Relaxed structures: In3GaSe3S

One point defect at a time was put into a sheet of In3GaSe3S: Se-on-S antisite; S-on-In antisite (next to 1 Ga and 3 Se); Se vacancy (site 3 of 3). The perfect cell has 32 atoms. Its lattice was held, and the atoms relaxed.

A sheet of In3GaSe3S, relaxed in HSE06:
32
Lattice="7.8636 6.8057 0 -7.8636 6.8057 0 0 0 18.286" pbc="T T F"
S -3.932 4.431 6.588
S 0 4.431 6.588
S 3.932 4.431 6.588
Se -5.898 8.04 6.55
Se -1.966 8.04 6.55
Se 1.966 8.04 6.55
Se 5.898 8.04 6.55
S 0 11.237 6.588
Ga 0 2.335 7.652
In -5.898 5.615 7.697
In -1.966 5.615 7.697
In 1.966 5.615 7.697
In 5.898 5.615 7.697
Ga -3.932 9.141 7.652
Ga 0 9.141 7.652
Ga 3.932 9.141 7.652
In 0 2.295 10.302
In -3.932 9.101 10.302
In 0 9.101 10.302
In 3.932 9.101 10.302
In -5.898 5.652 10.477
In -1.966 5.652 10.477
In 1.966 5.652 10.477
In 5.898 5.652 10.477
Se -5.898 7.984 11.642
Se -1.966 7.984 11.642
Se 1.966 7.984 11.642
Se 5.898 7.984 11.642
Se -3.932 4.497 11.755
Se 0 4.497 11.755
Se 3.932 4.497 11.755
Se 0 11.303 11.755

A neutral Se-on-S antisite in a sheet of In3GaSe3S, 32-atom cell, relaxed in HSE06:
32
Lattice="7.8636 6.8057 0 -7.8636 6.8057 0 0 0 18.286" pbc="T T F"
Se 0 4.438 6.421
S -3.943 4.431 6.591
S 3.943 4.431 6.591
Se -5.886 8.014 6.556
Se 5.886 8.014 6.556
Se -1.974 8.062 6.554
Se 1.974 8.062 6.554
S 0 11.237 6.595
Ga 0 2.288 7.645
In -5.9 5.601 7.714
In -1.991 5.64 7.693
In 1.991 5.64 7.693
In 5.9 5.601 7.714
Ga -3.936 9.147 7.661
Ga 0 9.145 7.66
Ga 3.936 9.147 7.661
In 0 2.289 10.296
In -3.934 9.103 10.311
In 0 9.103 10.311
In 3.934 9.103 10.311
In -5.899 5.648 10.493
In 5.899 5.648 10.493
In -1.973 5.658 10.472
In 1.973 5.658 10.472
Se -5.901 7.986 11.648
Se -1.967 7.985 11.648
Se 1.967 7.985 11.648
Se 5.901 7.986 11.648
Se 0 4.498 11.735
Se -3.926 4.498 11.765
Se 3.926 4.498 11.765
Se 0 11.299 11.773

A neutral Se-on-S antisite in a sheet of In3GaSe3S, 32-atom cell, relaxed in PBEsol:
32
Lattice="7.7852 6.7367 0 -7.7852 6.7367 0 0 0 18.286" pbc="T T F"
Se 0 4.393 6.409
Se -5.827 7.932 6.544
Se 5.827 7.932 6.544
Se -1.954 7.981 6.542
Se 1.954 7.981 6.542
S -3.904 4.386 6.572
S 3.904 4.386 6.572
S 0 11.124 6.576
Ga 0 2.265 7.653
In -5.841 5.542 7.732
In 5.841 5.542 7.732
In -1.972 5.582 7.71
In 1.972 5.582 7.71
Ga -3.898 9.055 7.668
Ga 0 9.053 7.667
Ga 3.898 9.055 7.668
In 0 2.268 10.277
In -3.895 9.014 10.291
In 0 9.014 10.291
In 3.895 9.014 10.291
In -5.84 5.588 10.488
In -1.954 5.599 10.466
In 1.954 5.599 10.466
In 5.84 5.588 10.488
Se -5.842 7.911 11.659
Se -1.947 7.91 11.66
Se 1.947 7.91 11.66
Se 5.842 7.911 11.659
Se -3.887 4.446 11.784
Se 0 4.447 11.754
Se 3.887 4.446 11.784
Se 0 11.178 11.792

A neutral Se-on-S antisite in a sheet of In3GaSe3S, 32-atom cell, relaxed in r2SCAN:
32
Lattice="7.857 6.8019 0 -7.857 6.8019 0 0 0 18.286" pbc="T T F"
Se 0 4.434 6.416
S -3.94 4.426 6.583
S 3.94 4.426 6.583
Se -5.881 8.01 6.555
Se 5.881 8.01 6.555
Se -1.972 8.059 6.553
Se 1.972 8.059 6.553
S 0 11.228 6.587
Ga 0 2.289 7.643
In -5.895 5.597 7.72
In -1.99 5.636 7.698
In 1.99 5.636 7.698
In 5.895 5.597 7.72
Ga -3.933 9.144 7.66
Ga 0 9.143 7.659
Ga 3.933 9.144 7.66
In 0 2.29 10.287
In -3.931 9.1 10.302
In 0 9.099 10.303
In 3.931 9.1 10.302
In -5.894 5.643 10.495
In 5.894 5.643 10.495
In -1.971 5.654 10.474
In 1.971 5.654 10.474
Se 0 4.494 11.744
Se -5.896 7.983 11.65
Se -1.966 7.982 11.651
Se 1.966 7.982 11.651
Se 5.896 7.983 11.65
Se -3.923 4.494 11.774
Se 3.923 4.494 11.774
Se 0 11.291 11.782

A neutral S-on-In antisite (next to 1 Ga and 3 Se) in a sheet of In3GaSe3S, 32-atom cell, spin-polarized, relaxed in HSE06:
32
Lattice="7.8636 6.8057 0 -7.8636 6.8057 0 0 0 18.286" pbc="T T F"
Se 5.742 8.005 6.433
S 3.846 4.44 6.612
S -3.969 4.515 6.555
Se -5.931 8.047 6.622
Se 1.864 8.011 6.58
S -0.024 11.249 6.644
S -0.086 4.44 6.746
Se -2.026 8.048 6.666
Ga -0.162 2.264 7.423
Ga 3.822 9.209 7.537
In 5.835 5.612 7.689
Ga -3.968 9.2 7.744
Ga -0.045 9.155 7.734
In -5.929 5.616 7.779
In -2.072 5.633 7.882
In 1.941 5.612 7.86
S 0.026 1.457 9.604
In 3.898 9.252 10.159
In 0.04 9.136 10.39
In -3.9 9.183 10.397
In 5.872 5.658 10.456
In -5.831 5.699 10.559
In -1.852 5.612 10.676
In 1.872 5.608 10.653
Se -1.621 1.425 11.099
Se 2.105 8.049 11.634
Se -1.944 8.037 11.71
Se -5.874 8.053 11.707
Se -3.911 4.467 11.838
Se -0.003 11.395 11.77
Se 3.972 4.586 11.86
Se 0.021 4.523 11.98

A neutral S-on-In antisite (next to 1 Ga and 3 Se) in a sheet of In3GaSe3S, 32-atom cell, spin-polarized, relaxed in PBEsol:
32
Lattice="7.7852 6.7367 0 -7.7852 6.7367 0 0 0 18.286" pbc="T T F"
Se 5.632 7.916 6.354
S 3.801 4.378 6.623
S -3.953 4.483 6.552
Se 1.813 7.917 6.567
Se -5.868 7.966 6.606
S -0.106 4.421 6.669
Se -2.028 7.967 6.693
S -0.022 11.149 6.663
Ga -0.203 2.248 7.358
Ga 3.764 9.11 7.52
In 5.764 5.588 7.704
In -5.875 5.583 7.848
Ga -3.957 9.098 7.805
Ga -0.056 9.069 7.753
In 1.894 5.536 7.851
In -2.055 5.56 7.89
S 0.062 1.431 9.48
In 3.857 9.149 10.119
In -3.877 9.053 10.443
In 0.059 9.052 10.375
In 5.819 5.65 10.452
In 1.883 5.512 10.624
In -5.773 5.745 10.611
In -1.828 5.506 10.662
Se -1.538 1.506 11.04
Se 2.097 7.934 11.638
Se -1.874 7.911 11.728
Se -3.88 4.394 11.848
Se -0.004 11.289 11.781
Se 3.963 4.544 11.886
Se -5.774 8.018 11.872
Se 0.054 4.371 11.986

A neutral S-on-In antisite (next to 1 Ga and 3 Se) in a sheet of In3GaSe3S, 32-atom cell, spin-polarized, relaxed in r2SCAN:
32
Lattice="7.857 6.8019 0 -7.857 6.8019 0 0 0 18.286" pbc="T T F"
Se 5.727 8.003 6.42
S -3.969 4.51 6.548
S 3.84 4.429 6.605
Se -5.93 8.046 6.619
Se 1.858 8.005 6.579
S -0.023 11.243 6.643
S -0.09 4.438 6.72
Se -2.03 8.044 6.675
Ga -0.17 2.268 7.408
Ga 3.814 9.205 7.532
In 5.825 5.612 7.691
Ga -0.046 9.153 7.733
In -5.922 5.617 7.793
Ga -3.972 9.196 7.752
In -2.068 5.622 7.886
In 1.933 5.6 7.86
S 0.024 1.457 9.576
In 3.888 9.25 10.147
In 0.044 9.134 10.38
In -3.9 9.173 10.4
In 5.865 5.661 10.455
In -5.823 5.724 10.571
In -1.842 5.592 10.677
In 1.876 5.592 10.652
Se -1.621 1.442 11.091
Se 2.104 8.035 11.633
Se -1.931 8.022 11.708
Se -3.908 4.462 11.845
Se -5.847 8.059 11.753
Se -0.001 11.392 11.771
Se 3.977 4.583 11.872
Se 0.032 4.507 12.001

A neutral Se vacancy (site 3 of 3) in a sheet of In3GaSe3S, 32-atom cell, relaxed in HSE06:
31
Lattice="7.8636 6.8057 0 -7.8636 6.8057 0 0 0 18.286" pbc="T T F"
S 0 4.434 6.424
S -3.947 4.431 6.629
S 3.947 4.431 6.629
Se -5.884 8.049 6.572
Se -1.952 8.043 6.557
Se 1.952 8.043 6.557
Se 5.884 8.049 6.572
S 0 11.259 6.641
Ga 0 2.404 7.589
In -5.895 5.638 7.742
In -1.915 5.59 7.658
In 1.915 5.59 7.658
In 5.895 5.638 7.742
Ga -3.909 9.132 7.673
Ga 0 9.147 7.674
Ga 3.909 9.132 7.673
In 0 2.595 10.261
In -3.888 9.057 10.322
In 0 9.085 10.325
In 3.888 9.057 10.322
In -1.662 5.448 10.459
In 1.662 5.448 10.459
In -5.881 5.718 10.525
In 5.881 5.718 10.525
Se -1.919 7.828 11.613
Se 1.919 7.828 11.613
Se -5.968 8.114 11.626
Se 5.968 8.114 11.626
Se -3.836 4.512 11.702
Se 3.836 4.512 11.702
Se 0 11.307 11.769

A neutral Se vacancy (site 3 of 3) in a sheet of In3GaSe3S, 32-atom cell, relaxed in PBEsol:
31
Lattice="7.7852 6.7367 0 -7.7852 6.7367 0 0 0 18.286" pbc="T T F"
S 0 4.391 6.403
Se -1.931 7.961 6.547
Se 1.931 7.961 6.547
S -3.908 4.387 6.613
S 3.908 4.387 6.613
Se -5.826 7.969 6.562
Se 5.826 7.969 6.562
S 0 11.144 6.622
Ga 0 2.386 7.598
In -1.892 5.532 7.678
In 1.892 5.532 7.678
Ga -3.869 9.04 7.681
Ga 3.869 9.04 7.681
Ga 0 9.054 7.683
In -5.837 5.581 7.759
In 5.837 5.581 7.759
In 0 2.595 10.244
In -3.842 8.963 10.305
In 0 8.994 10.308
In 3.842 8.963 10.305
In -1.63 5.373 10.456
In 1.63 5.373 10.456
In -5.825 5.665 10.519
In 5.825 5.665 10.519
Se -1.899 7.739 11.624
Se 1.899 7.739 11.624
Se -5.915 8.047 11.634
Se 5.915 8.047 11.634
Se -3.799 4.462 11.718
Se 3.799 4.462 11.718
Se 0 11.185 11.788

A neutral Se vacancy (site 3 of 3) in a sheet of In3GaSe3S, 32-atom cell, relaxed in r2SCAN:
31
Lattice="7.857 6.8019 0 -7.857 6.8019 0 0 0 18.286" pbc="T T F"
S 0 4.431 6.422
S -3.943 4.427 6.621
S 3.943 4.427 6.621
Se -5.88 8.048 6.57
Se -1.95 8.04 6.557
Se 1.95 8.04 6.557
Se 5.88 8.048 6.57
S 0 11.249 6.628
Ga 0 2.406 7.587
In -5.891 5.634 7.745
In -1.915 5.587 7.672
In 1.915 5.587 7.672
In 5.891 5.634 7.745
Ga -3.905 9.13 7.67
Ga 0 9.145 7.672
Ga 3.905 9.13 7.67
In 0 2.596 10.253
In -3.884 9.053 10.312
In 0 9.083 10.315
In 3.884 9.053 10.312
In -1.65 5.437 10.469
In 1.65 5.437 10.469
In -5.877 5.715 10.524
In 5.877 5.715 10.524
Se -1.918 7.825 11.614
Se 1.918 7.825 11.614
Se -5.964 8.111 11.627
Se 5.964 8.111 11.627
Se -3.836 4.507 11.71
Se 3.836 4.507 11.71
Se 0 11.298 11.778
